Relaxed structures: Ga4NAs2P

Hydrostatic pressure was applied to Ga4NAs2P. The atoms and the lattice relaxed at each pressure.

Ga4NAs2P (R3m), relaxed in mBEEF (VASP):
{"group": "R3m", "cell": {"a": 3.799, "c": 37.252}, "sites": [["As", "3a", 0, 0, 0.0636], ["As", "3a", 0, 0, 0.3068], ["Ga", "3a", 0, 0, 0.2408], ["Ga", "3a", 0, 0, 0.5074], ["Ga", "3a", 0, 0, 0.7554], ["Ga", "3a", 0, 0, 0.9981], ["N", "3a", 0, 0, 0.5597], ["P", "3a", 0, 0, 0.8182]]}

Ga4NAs2P (R3m), at 2.5 GPa, relaxed in r2SCAN (VASP):
{"group": "R3m", "cell": {"a": 3.751, "c": 36.829}, "sites": [["As", "3a", 0, 0, 0.6937], ["As", "3a", 0, 0, 0.9367], ["Ga", "3a", 0, 0, 0.002], ["Ga", "3a", 0, 0, 0.2446], ["Ga", "3a", 0, 0, 0.4924], ["Ga", "3a", 0, 0, 0.7594], ["N", "3a", 0, 0, 0.4395], ["P", "3a", 0, 0, 0.1817]]}

Ga4NAs2P (R3m), at 2.5 GPa, relaxed in PBEsol (VASP):
{"group": "R3m", "cell": {"a": 3.738, "c": 36.854}, "sites": [["As", "3a", 0, 0, 0.694], ["As", "3a", 0, 0, 0.9368], ["Ga", "3a", 0, 0, 0.002], ["Ga", "3a", 0, 0, 0.2443], ["Ga", "3a", 0, 0, 0.4921], ["Ga", "3a", 0, 0, 0.7598], ["N", "3a", 0, 0, 0.4394], ["P", "3a", 0, 0, 0.1816]]}

Ga4NAs2P (R3m), at 2.5 GPa, relaxed in mBEEF (VASP):
{"group": "R3m", "cell": {"a": 3.758, "c": 36.954}, "sites": [["As", "3a", 0, 0, 0.6933], ["As", "3a", 0, 0, 0.9365], ["Ga", "3a", 0, 0, 0.0018], ["Ga", "3a", 0, 0, 0.2446], ["Ga", "3a", 0, 0, 0.4927], ["Ga", "3a", 0, 0, 0.7592], ["N", "3a", 0, 0, 0.4401], ["P", "3a", 0, 0, 0.1819]]}

Ga4NAs2P (R3m), at 5 GPa, relaxed in r2SCAN (VASP):
{"group": "R3m", "cell": {"a": 3.719, "c": 36.577}, "sites": [["As", "3a", 0, 0, 0.6938], ["As", "3a", 0, 0, 0.9368], ["Ga", "3a", 0, 0, 0.002], ["Ga", "3a", 0, 0, 0.2446], ["Ga", "3a", 0, 0, 0.4923], ["Ga", "3a", 0, 0, 0.7595], ["N", "3a", 0, 0, 0.4393], ["P", "3a", 0, 0, 0.1817]]}

Ga4NAs2P (R3m), at 5 GPa, relaxed in PBEsol (VASP):
{"group": "R3m", "cell": {"a": 3.704, "c": 36.602}, "sites": [["As", "3a", 0, 0, 0.0631], ["As", "3a", 0, 0, 0.3058], ["Ga", "3a", 0, 0, 0.2401], ["Ga", "3a", 0, 0, 0.508], ["Ga", "3a", 0, 0, 0.7558], ["Ga", "3a", 0, 0, 0.9981], ["N", "3a", 0, 0, 0.5608], ["P", "3a", 0, 0, 0.8183]]}

Ga4NAs2P (R3m), at 7.5 GPa, relaxed in r2SCAN (VASP):
{"group": "R3m", "cell": {"a": 3.69, "c": 36.352}, "sites": [["As", "3a", 0, 0, 0.694], ["As", "3a", 0, 0, 0.9369], ["Ga", "3a", 0, 0, 0.002], ["Ga", "3a", 0, 0, 0.2445], ["Ga", "3a", 0, 0, 0.4922], ["Ga", "3a", 0, 0, 0.7595], ["N", "3a", 0, 0, 0.439], ["P", "3a", 0, 0, 0.1818]]}

Ga4NAs2P (R3m), at 7.5 GPa, relaxed in PBEsol (VASP):
{"group": "R3m", "cell": {"a": 3.674, "c": 36.38}, "sites": [["As", "3a", 0, 0, 0.6944], ["As", "3a", 0, 0, 0.937], ["Ga", "3a", 0, 0, 0.0019], ["Ga", "3a", 0, 0, 0.2441], ["Ga", "3a", 0, 0, 0.4919], ["Ga", "3a", 0, 0, 0.76], ["N", "3a", 0, 0, 0.439], ["P", "3a", 0, 0, 0.1817]]}

Ga4NAs2P (R3m), at 7.5 GPa, relaxed in mBEEF (VASP):
{"group": "R3m", "cell": {"a": 3.681, "c": 36.469}, "sites": [["As", "3a", 0, 0, 0.063], ["As", "3a", 0, 0, 0.3061], ["Ga", "3a", 0, 0, 0.2406], ["Ga", "3a", 0, 0, 0.5079], ["Ga", "3a", 0, 0, 0.7556], ["Ga", "3a", 0, 0, 0.9982], ["N", "3a", 0, 0, 0.5605], ["P", "3a", 0, 0, 0.818]]}
